CrTi2HfC4 (Cm)

CrTi2HfC4 was built from CrTi2HfN4 (Cm; itself made from TiN by substitution) by replacing N by C.

How was it computed?
Structure relaxed by PBEsol in the program VASP. Also run on that structure: r2SCAN (VASP). Relaxed separately: the machine-learned potential MACE-MPA-0.

Computing times, on virtual CPUs of a shared Intel Xeon server
Method | k-points | One run
PBEsol (VASP) | 12×12×7 | not given
r2SCAN (VASP) | 12×12×7 | not given
MS-B86bl (VASP) | 12×12×7 | not given
MACE-MPA-0 | n/a | under 1 s on 1 CPU
PBEsol+DMFT (w2dynamics) | 12×12×6 | 25 min on 8 CPUs
One run is the wall time to compute the 8-atom cell from scratch, at fixed geometry with those k-points, plus any analysis of its bands, orbitals and charges, which differs between methods. DMFT's k-points and times are for primitive cells, which can have fewer atoms, and one run covers its bands and all the iterations of its loop.

The formation energy's elemental references include diamond-cubic C. The density of states is a broadened average over interpolated bands, and can be 20% or more from the value at the Fermi level itself. The spins were started parallel, and another order may lie lower.

What does the calculation predict?
Property | PBEsol | MACE-MPA-0 | r2SCAN
Formation energy (eV/atom) | −0.633 | −0.640 | n/a
Spin moment per atom (μB) | 0.11 | n/a | 0.21
Volume per atom (Å³) | 10.05 | 10.24 | n/a
Bulk modulus (GPa) | n/a | 254 | n/a
Density of states within 0.4 eV of E_F (states/eV per atom) | 0.43 | n/a | 0.29

It has no band gap in PBEsol. Dynamical mean-field theory (PBEsol+DMFT in w2dynamics; U = 5.7 eV and J = 0.7 eV on Cr d; U = 4.6 eV and J = 0.57 eV on Ti d) describes the paramagnet at 600 K. Such results depend on U and J. The paramagnet is a metal whose quasiparticles are damped, so its mass enhancement is rough. It has a mass enhancement of 1.8 and unscreened d moments of up to 1.0 μB.

What is known of its stability?
At 0 K, MACE-MPA-0 finds no imaginary vibration in a supercell of 64 atoms.

Where are the atoms?
{"space_group": "Cm (No. 8)", "abc_angstrom": [10.09, 3.062, 5.28], "angles": [90, 99.71, 90], "sites": [["C", "2a", 0.8852, 0, 0.6123], ["C", "2a", 0.3791, 0, 0.1404], ["C", "2a", 0.6184, 0, 0.8773], ["C", "2a", 0.1189, 0, 0.3713], ["Ti", "2a", 0.0002, 0, 0.0051], ["Ti", "2a", 0.7463, 0, 0.2497], ["Cr", "2a", 0.4993, 0, 0.4946], ["Hf", "2a", 0.2526, 0, 0.7493]]}